Relaxed structures: CuInSe2

In CuInSe2, every In atom was replaced by Ga or Y. Each began in the structure of CuInSe2, and the atoms and the lattice relaxed within its symmetry.

CuInSe2 (P3m1), relaxed in optB88-vdW (VASP):
{"group": "P3m1", "cell": {"a": 4.139, "c": 6.843}, "sites": [["Cu", "1a", 0, 0, 0.0012], ["In", "1b", "1/3", "2/3", 0.4419], ["Se", "1a", 0, 0, 0.6271], ["Se", "1b", "1/3", "2/3", 0.0653]]}

CuInSe2 (P3m1), relaxed in r2SCAN+SOC (our DFT code):
{"group": "P3m1", "cell": {"a": 4.097, "c": 6.774}, "sites": [["Cu", "1a", 0, 0, 0.9991], ["In", "1b", "1/3", "2/3", 0.4422], ["Se", "1a", 0, 0, 0.6261], ["Se", "1b", "1/3", "2/3", 0.068]]}

CuInSe2 (P3m1), relaxed in LDA (CP2K):
{"group": "P3m1", "cell": {"a": 4.035, "c": 6.692}, "sites": [["Cu", "1a", 0, 0, 0.998], ["In", "1b", "1/3", "2/3", 0.4423], ["Se", "1a", 0, 0, 0.6307], ["Se", "1b", "1/3", "2/3", 0.0644]]}

CuGaSe2 (P3m1), relaxed in r2SCAN (our DFT code):
{"group": "P3m1", "cell": {"a": 3.965, "c": 6.498}, "sites": [["Cu", "1a", 0, 0, 0.9911], ["Ga", "1b", "1/3", "2/3", 0.4461], ["Se", "1a", 0, 0, 0.612], ["Se", "1b", "1/3", "2/3", 0.0862]]}

CuGaSe2 (P3m1), relaxed in optB88-vdW (VASP):
{"group": "P3m1", "cell": {"a": 4.019, "c": 6.566}, "sites": [["Cu", "1a", 0, 0, 0.9942], ["Ga", "1b", "1/3", "2/3", 0.4461], ["Se", "1a", 0, 0, 0.612], ["Se", "1b", "1/3", "2/3", 0.083]]}

CuGaSe2 (P3m1), relaxed in r2SCAN+SOC (our DFT code):
{"group": "P3m1", "cell": {"a": 3.965, "c": 6.496}, "sites": [["Cu", "1a", 0, 0, 0.9909], ["Ga", "1b", "1/3", "2/3", 0.4462], ["Se", "1a", 0, 0, 0.612], ["Se", "1b", "1/3", "2/3", 0.0863]]}

CuGaSe2 (P3m1), relaxed in LDA (CP2K):
{"group": "P3m1", "cell": {"a": 3.92, "c": 6.421}, "sites": [["Cu", "1a", 0, 0, 0.9913], ["Ga", "1b", "1/3", "2/3", 0.4469], ["Se", "1a", 0, 0, 0.6147], ["Se", "1b", "1/3", "2/3", 0.0825]]}

CuYSe2 (P3m1), relaxed in r2SCAN (our DFT code) (doubtful: two programs disagree under PBEsol):
{"group": "P3m1", "cell": {"a": 4.234, "c": 7.002}, "sites": [["Cu", "1a", 0, 0, 0.0748], ["Se", "1a", 0, 0, 0.5945], ["Se", "1b", "1/3", "2/3", 0.0426], ["Y", "1b", "1/3", "2/3", 0.4234]]}

CuYSe2 (P3m1), relaxed in PBEsol (our DFT code) (doubtful: two programs disagree under PBEsol):
{"group": "P3m1", "cell": {"a": 4.191, "c": 6.67}, "sites": [["Cu", "1a", 0, 0, 0.0717], ["Se", "1a", 0, 0, 0.6077], ["Se", "1b", "1/3", "2/3", 0.0294], ["Y", "1b", "1/3", "2/3", 0.4266]]}

CuYSe2 (P3m1), relaxed in optB88-vdW (VASP):
{"group": "P3m1", "cell": {"a": 4.268, "c": 6.816}, "sites": [["Cu", "1a", 0, 0, 0.0811], ["Se", "1a", 0, 0, 0.597], ["Se", "1b", "1/3", "2/3", 0.0325], ["Y", "1b", "1/3", "2/3", 0.4247]]}

CuYSe2 (P3m1), relaxed in r2SCAN+SOC (our DFT code):
{"group": "P3m1", "cell": {"a": 4.234, "c": 7.007}, "sites": [["Cu", "1a", 0, 0, 0.0752], ["Se", "1a", 0, 0, 0.5943], ["Se", "1b", "1/3", "2/3", 0.0426], ["Y", "1b", "1/3", "2/3", 0.4232]]}

CuYSe2 (P3m1), relaxed in LDA (CP2K):
{"group": "P3m1", "cell": {"a": 4.161, "c": 6.516}, "sites": [["Cu", "1a", 0, 0, 0.0647], ["Se", "1a", 0, 0, 0.614], ["Se", "1b", "1/3", "2/3", 0.0271], ["Y", "1b", "1/3", "2/3", 0.4295]]}

CuGaSe2 (P3m1), held on the lattice of CuInSe2, relaxed in r2SCAN (our DFT code):
{"group": "P3m1", "cell": {"a": 4.097, "c": 6.775}, "sites": [["Cu", "1a", 0, 0, 0.0145], ["Ga", "1b", "1/3", "2/3", 0.4393], ["Se", "1a", 0, 0, 0.5958], ["Se", "1b", "1/3", "2/3", 0.0858]]}

CuGaSe2 (P3m1), held on the lattice of CuInSe2, relaxed in PBEsol (our DFT code):
{"group": "P3m1", "cell": {"a": 4.063, "c": 6.721}, "sites": [["Cu", "1a", 0, 0, 0.9999], ["Ga", "1b", "1/3", "2/3", 0.4434], ["Se", "1a", 0, 0, 0.6079], ["Se", "1b", "1/3", "2/3", 0.0841]]}

CuGaSe2 (P3m1), held on the lattice of CuInSe2, relaxed in optB88-vdW (VASP):
{"group": "P3m1", "cell": {"a": 4.139, "c": 6.847}, "sites": [["Cu", "1a", 0, 0, 0.0075], ["Ga", "1b", "1/3", "2/3", 0.4418], ["Se", "1a", 0, 0, 0.6019], ["Se", "1b", "1/3", "2/3", 0.0842]]}

CuGaSe2 (P3m1), held on the lattice of CuInSe2, relaxed in r2SCAN+SOC (our DFT code):
{"group": "P3m1", "cell": {"a": 4.096, "c": 6.775}, "sites": [["Cu", "1a", 0, 0, 0.0144], ["Ga", "1b", "1/3", "2/3", 0.4392], ["Se", "1a", 0, 0, 0.596], ["Se", "1b", "1/3", "2/3", 0.0858]]}

CuGaSe2 (P3m1), held on the lattice of CuInSe2, relaxed in LDA (CP2K):
{"group": "P3m1", "cell": {"a": 4.034, "c": 6.695}, "sites": [["Cu", "1a", 0, 0, 0.9971], ["Ga", "1b", "1/3", "2/3", 0.4442], ["Se", "1a", 0, 0, 0.6093], ["Se", "1b", "1/3", "2/3", 0.0848]]}
